Relaxed structures: Ti2MnRh2CoAl2

In Ti2MnRh2CoAl2, one Co atom in 4 was replaced by Fe or Ni. All runs used one cell of 32 atoms, in which the atoms and the lattice relaxed.

Ti2MnRh2CoAl2 (P-4m2), relaxed in r2SCAN:
{"group": "P-4m2", "cell": {"a": 4.198, "c": 5.952}, "sites": [["Al", "2g", 0, 0.5, 0.7519], ["Co", "1c", 0.5, 0.5, 0.5], ["Mn", "1a", 0, 0, 0], ["Rh", "1b", 0.5, 0.5, 0], ["Rh", "1d", 0, 0, 0.5], ["Ti", "2g", 0, 0.5, 0.2433]]}

Fe substituting for Co in Ti2MnRh2CoAl2 (P-4m2), 1 in 4, relaxed in r2SCAN:
{"group": "I-4m2", "cell": {"a": 8.401, "c": 11.893}, "sites": [["Al", "8i", 0, 0.2501, 0.6241], ["Al", "8i", 0, 0.2509, 0.1246], ["Co", "2d", 0, 0.5, 0.75], ["Co", "4e", 0, 0, 0.2498], ["Fe", "2c", 0, 0.5, 0.25], ["Mn", "8g", 0.2497, 0.2497, 0], ["Rh", "2a", 0, 0, 0], ["Rh", "2b", 0, 0, 0.5], ["Rh", "4f", 0, 0.5, 0.5004], ["Rh", "8h", 0.2495, 0.2505, 0.75], ["Ti", "8i", 0, 0.2503, 0.8783], ["Ti", "8i", 0, 0.2512, 0.3775]]}

Fe substituting for Co in Ti2MnRh2CoAl2 (P-4m2), 1 in 4, relaxed in PBEsol:
{"group": "I-4m2", "cell": {"a": 8.364, "c": 11.834}, "sites": [["Al", "8i", 0, 0.2499, 0.6246], ["Al", "8i", 0, 0.2507, 0.1251], ["Co", "2d", 0, 0.5, 0.75], ["Co", "4e", 0, 0, 0.2497], ["Fe", "2c", 0, 0.5, 0.25], ["Mn", "8g", 0.2496, 0.2496, 0], ["Rh", "2a", 0, 0, 0], ["Rh", "2b", 0, 0, 0.5], ["Rh", "4f", 0, 0.5, 0.5003], ["Rh", "8h", 0.2495, 0.2505, 0.75], ["Ti", "8i", 0, 0.2502, 0.8781], ["Ti", "8i", 0, 0.2512, 0.3772]]}

Fe substituting for Co in Ti2MnRh2CoAl2 (P-4m2), 1 in 4, relaxed in HSE06:
{"group": "I-4m2", "cell": {"a": 8.376, "c": 11.87}, "sites": [["Al", "8i", 0, 0.2503, 0.6233], ["Al", "8i", 0, 0.2512, 0.1238], ["Co", "2d", 0, 0.5, 0.75], ["Co", "4e", 0, 0, 0.2499], ["Fe", "2c", 0, 0.5, 0.25], ["Mn", "8g", 0.2497, 0.2497, 0], ["Rh", "2a", 0, 0, 0], ["Rh", "2b", 0, 0, 0.5], ["Rh", "4f", 0, 0.5, 0.5006], ["Rh", "8h", 0.2493, 0.2507, 0.75], ["Ti", "8i", 0, 0.2505, 0.879], ["Ti", "8i", 0, 0.2514, 0.3783]]}

Fe substituting for Co in Ti2MnRh2CoAl2 (P-4m2), 1 in 4, relaxed in HISS:
{"group": "I-4m2", "cell": {"a": 8.354, "c": 11.839}, "sites": [["Al", "8i", 0, 0.2504, 0.623], ["Al", "8i", 0, 0.2512, 0.1233], ["Co", "2d", 0, 0.5, 0.75], ["Co", "4e", 0, 0, 0.2499], ["Fe", "2c", 0, 0.5, 0.25], ["Mn", "8g", 0.2498, 0.2498, 0], ["Rh", "2a", 0, 0, 0], ["Rh", "2b", 0, 0, 0.5], ["Rh", "4f", 0, 0.5, 0.5007], ["Rh", "8h", 0.2493, 0.2507, 0.75], ["Ti", "8i", 0, 0.2505, 0.8788], ["Ti", "8i", 0, 0.2513, 0.3783]]}

Ni substituting for Co in Ti2MnRh2CoAl2 (P-4m2), 1 in 4, relaxed in r2SCAN:
{"group": "I-4m2", "cell": {"a": 8.394, "c": 11.939}, "sites": [["Al", "8i", 0, 0.2495, 0.1236], ["Al", "8i", 0, 0.2503, 0.6245], ["Co", "2d", 0, 0.5, 0.75], ["Co", "4e", 0, 0, 0.2502], ["Mn", "8g", 0.2497, 0.2497, 0.5], ["Ni", "2c", 0, 0.5, 0.25], ["Rh", "2a", 0, 0, 0], ["Rh", "2b", 0, 0, 0.5], ["Rh", "4f", 0, 0.5, 0.5005], ["Rh", "8h", 0.2498, 0.2502, 0.25], ["Ti", "8i", 0, 0.2493, 0.3791], ["Ti", "8i", 0, 0.2503, 0.878]]}

Ni substituting for Co in Ti2MnRh2CoAl2 (P-4m2), 1 in 4, relaxed in PBEsol:
{"group": "I-4m2", "cell": {"a": 8.356, "c": 11.89}, "sites": [["Al", "8i", 0, 0.2495, 0.1243], ["Al", "8i", 0, 0.2505, 0.6252], ["Co", "2d", 0, 0.5, 0.75], ["Co", "4e", 0, 0, 0.2502], ["Mn", "8g", 0.2497, 0.2497, 0.5], ["Ni", "2c", 0, 0.5, 0.25], ["Rh", "2a", 0, 0, 0], ["Rh", "2b", 0, 0, 0.5], ["Rh", "4f", 0, 0.5, 0.5004], ["Rh", "8h", 0.2496, 0.2504, 0.25], ["Ti", "8i", 0, 0.249, 0.3791], ["Ti", "8i", 0, 0.2501, 0.8778]]}

Ni substituting for Co in Ti2MnRh2CoAl2 (P-4m2), 1 in 4, relaxed in HSE06:
{"group": "I-4m2", "cell": {"a": 8.366, "c": 11.919}, "sites": [["Al", "8i", 0, 0.2497, 0.1222], ["Al", "8i", 0, 0.2501, 0.6233], ["Co", "2d", 0, 0.5, 0.75], ["Co", "4e", 0, 0, 0.2501], ["Mn", "8g", 0.2497, 0.2497, 0.5], ["Ni", "2c", 0, 0.5, 0.25], ["Rh", "2a", 0, 0, 0], ["Rh", "2b", 0, 0, 0.5], ["Rh", "4f", 0, 0.5, 0.5011], ["Rh", "8h", 0.2499, 0.2501, 0.25], ["Ti", "8i", 0, 0.2498, 0.3798], ["Ti", "8i", 0, 0.2505, 0.8786]]}

Ni substituting for Co in Ti2MnRh2CoAl2 (P-4m2), 1 in 4, relaxed in HISS:
{"group": "I-4m2", "cell": {"a": 8.337, "c": 11.902}, "sites": [["Al", "8i", 0, 0.2499, 0.6228], ["Al", "8i", 0, 0.2499, 0.1216], ["Co", "2d", 0, 0.5, 0.75], ["Co", "4e", 0, 0, 0.2501], ["Mn", "8g", 0.2498, 0.2498, 0.5], ["Ni", "2c", 0, 0.5, 0.25], ["Rh", "2a", 0, 0, 0], ["Rh", "2b", 0, 0, 0.5], ["Rh", "4f", 0, 0.5, 0.5017], ["Rh", "8h", 0.2498, 0.2502, 0.25], ["Ti", "8i", 0, 0.2499, 0.3799], ["Ti", "8i", 0, 0.2504, 0.8786]]}
